Relaxed structures: La2Zn3Ga4Sn

In La2Zn3Ga4Sn, one Ga atom in 12 (site 2 of 3) was replaced by Li or Al. All runs used one cell of 30 atoms, in which the atoms and the lattice relaxed.

La2Zn3Ga4Sn (C222), relaxed in r2SCAN+SOC:
{"group": "C222", "cell": {"a": 6.207, "b": 6.215, "c": 10.68}, "sites": [["Ga", "2c", 0, 0.5, 0.5], ["Ga", "2d", 0, 0, 0.5], ["Ga", "4k", 0.25, 0.25, 0.1485], ["La", "4k", 0.25, 0.25, 0.7392], ["Sn", "2b", 0, 0.5, 0], ["Zn", "2a", 0, 0, 0], ["Zn", "4k", 0.25, 0.25, 0.3763]]}

Li substituting for Ga (site 2 of 3) in La2Zn3Ga4Sn (C222), 1 in 12, relaxed in r2SCAN:
{"group": "C222", "cell": {"a": 6.202, "b": 18.601, "c": 10.711}, "sites": [["Ga", "2c", 0, 0.5, 0.5], ["Ga", "4h", 0, 0.1616, 0.5], ["Ga", "4h", 0, 0.3341, 0.5], ["Ga", "4k", 0.25, 0.25, 0.1514], ["Ga", "8l", 0.2484, 0.0834, 0.8509], ["La", "4k", 0.25, 0.25, 0.7373], ["La", "8l", 0.2472, 0.4153, 0.258], ["Li", "2d", 0, 0, 0.5], ["Sn", "2b", 0, 0.5, 0], ["Sn", "4g", 0, 0.1676, 0], ["Zn", "2a", 0, 0, 0], ["Zn", "4g", 0, 0.3328, 0], ["Zn", "4k", 0.25, 0.25, 0.3809], ["Zn", "8l", 0.2465, 0.4172, 0.6239]]}

Li substituting for Ga (site 2 of 3) in La2Zn3Ga4Sn (C222), 1 in 12, relaxed in PBEsol:
{"group": "C222", "cell": {"a": 6.126, "b": 18.38, "c": 10.654}, "sites": [["Ga", "2c", 0, 0.5, 0.5], ["Ga", "4h", 0, 0.1619, 0.5], ["Ga", "4h", 0, 0.3343, 0.5], ["Ga", "4k", 0.25, 0.25, 0.1529], ["Ga", "8l", 0.2482, 0.0835, 0.8496], ["La", "4k", 0.25, 0.25, 0.7387], ["La", "8l", 0.2472, 0.4153, 0.2567], ["Li", "2d", 0, 0, 0.5], ["Sn", "2b", 0, 0.5, 0], ["Sn", "4g", 0, 0.1678, 0], ["Zn", "2a", 0, 0, 0], ["Zn", "4g", 0, 0.3328, 0], ["Zn", "4k", 0.25, 0.25, 0.3809], ["Zn", "8l", 0.2482, 0.4178, 0.6237]]}

Li substituting for Ga (site 2 of 3) in La2Zn3Ga4Sn (C222), 1 in 12, relaxed in r2SCAN+SOC:
{"group": "C222", "cell": {"a": 6.204, "b": 18.605, "c": 10.701}, "sites": [["Ga", "2c", 0, 0.5, 0.5], ["Ga", "4h", 0, 0.1616, 0.5], ["Ga", "4h", 0, 0.334, 0.5], ["Ga", "4k", 0.25, 0.25, 0.1513], ["Ga", "8l", 0.2484, 0.0834, 0.8509], ["La", "4k", 0.25, 0.25, 0.7374], ["La", "8l", 0.2472, 0.4153, 0.258], ["Li", "2d", 0, 0, 0.5], ["Sn", "2b", 0, 0.5, 0], ["Sn", "4g", 0, 0.1676, 0], ["Zn", "2a", 0, 0, 0], ["Zn", "4g", 0, 0.3328, 0], ["Zn", "4k", 0.25, 0.25, 0.3809], ["Zn", "8l", 0.2465, 0.4172, 0.6238]]}

Li substituting for Ga (site 2 of 3) in La2Zn3Ga4Sn (C222), 1 in 12, relaxed in HSE06:
{"group": "C222", "cell": {"a": 6.192, "b": 18.583, "c": 10.86}, "sites": [["Ga", "2c", 0, 0.5, 0.5], ["Ga", "4h", 0, 0.1619, 0.5], ["Ga", "4h", 0, 0.3346, 0.5], ["Ga", "4k", 0.25, 0.25, 0.1517], ["Ga", "8l", 0.2485, 0.0836, 0.8506], ["La", "4k", 0.25, 0.25, 0.7391], ["La", "8l", 0.2466, 0.4152, 0.2559], ["Li", "2d", 0, 0, 0.5], ["Sn", "2b", 0, 0.5, 0], ["Sn", "4g", 0, 0.1677, 0], ["Zn", "2a", 0, 0, 0], ["Zn", "4g", 0, 0.3327, 0], ["Zn", "4k", 0.25, 0.25, 0.3793], ["Zn", "8l", 0.2498, 0.4181, 0.6251]]}

Al substituting for Ga (site 2 of 3) in La2Zn3Ga4Sn (C222), 1 in 12, relaxed in r2SCAN:
{"group": "C222", "cell": {"a": 6.206, "b": 18.599, "c": 10.719}, "sites": [["Al", "2d", 0, 0, 0.5], ["Ga", "2c", 0, 0.5, 0.5], ["Ga", "4h", 0, 0.1636, 0.5], ["Ga", "4h", 0, 0.3351, 0.5], ["Ga", "4k", 0.25, 0.25, 0.1509], ["Ga", "8l", 0.2498, 0.0838, 0.8529], ["La", "4k", 0.25, 0.25, 0.7367], ["La", "8l", 0.2498, 0.4163, 0.2582], ["Sn", "2b", 0, 0.5, 0], ["Sn", "4g", 0, 0.168, 0], ["Zn", "2a", 0, 0, 0], ["Zn", "4g", 0, 0.3327, 0], ["Zn", "4k", 0.25, 0.25, 0.3791], ["Zn", "8l", 0.2485, 0.4175, 0.6264]]}

Al substituting for Ga (site 2 of 3) in La2Zn3Ga4Sn (C222), 1 in 12, relaxed in PBEsol:
{"group": "C222", "cell": {"a": 6.141, "b": 18.397, "c": 10.645}, "sites": [["Al", "2d", 0, 0, 0.5], ["Ga", "2c", 0, 0.5, 0.5], ["Ga", "4h", 0, 0.1639, 0.5], ["Ga", "4h", 0, 0.3349, 0.5], ["Ga", "4k", 0.25, 0.25, 0.1522], ["Ga", "8l", 0.2496, 0.0838, 0.8518], ["La", "4k", 0.25, 0.25, 0.7385], ["La", "8l", 0.2498, 0.4164, 0.2571], ["Sn", "2b", 0, 0.5, 0], ["Sn", "4g", 0, 0.168, 0], ["Zn", "2a", 0, 0, 0], ["Zn", "4g", 0, 0.3327, 0], ["Zn", "4k", 0.25, 0.25, 0.3792], ["Zn", "8l", 0.2483, 0.4174, 0.6262]]}

Al substituting for Ga (site 2 of 3) in La2Zn3Ga4Sn (C222), 1 in 12, relaxed in r2SCAN+SOC:
{"group": "C222", "cell": {"a": 6.205, "b": 18.597, "c": 10.718}, "sites": [["Al", "2d", 0, 0, 0.5], ["Ga", "2c", 0, 0.5, 0.5], ["Ga", "4h", 0, 0.1635, 0.5], ["Ga", "4h", 0, 0.3351, 0.5], ["Ga", "4k", 0.25, 0.25, 0.151], ["Ga", "8l", 0.2498, 0.0839, 0.8529], ["La", "4k", 0.25, 0.25, 0.7367], ["La", "8l", 0.2498, 0.4163, 0.2581], ["Sn", "2b", 0, 0.5, 0], ["Sn", "4g", 0, 0.168, 0], ["Zn", "2a", 0, 0, 0], ["Zn", "4g", 0, 0.3326, 0], ["Zn", "4k", 0.25, 0.25, 0.3791], ["Zn", "8l", 0.2485, 0.4175, 0.6264]]}

Al substituting for Ga (site 2 of 3) in La2Zn3Ga4Sn (C222), 1 in 12, relaxed in HSE06:
{"group": "C222", "cell": {"a": 6.214, "b": 18.625, "c": 10.828}, "sites": [["Al", "2d", 0, 0, 0.5], ["Ga", "2c", 0, 0.5, 0.5], ["Ga", "4h", 0, 0.1641, 0.5], ["Ga", "4h", 0, 0.3349, 0.5], ["Ga", "4k", 0.25, 0.25, 0.1501], ["Ga", "8l", 0.25, 0.0837, 0.8527], ["La", "4k", 0.25, 0.25, 0.7386], ["La", "8l", 0.25, 0.4164, 0.2576], ["Sn", "2b", 0, 0.5, 0], ["Sn", "4g", 0, 0.1676, 0], ["Zn", "2a", 0, 0, 0], ["Zn", "4g", 0, 0.3328, 0], ["Zn", "4k", 0.25, 0.25, 0.377], ["Zn", "8l", 0.2489, 0.4174, 0.6273]]}
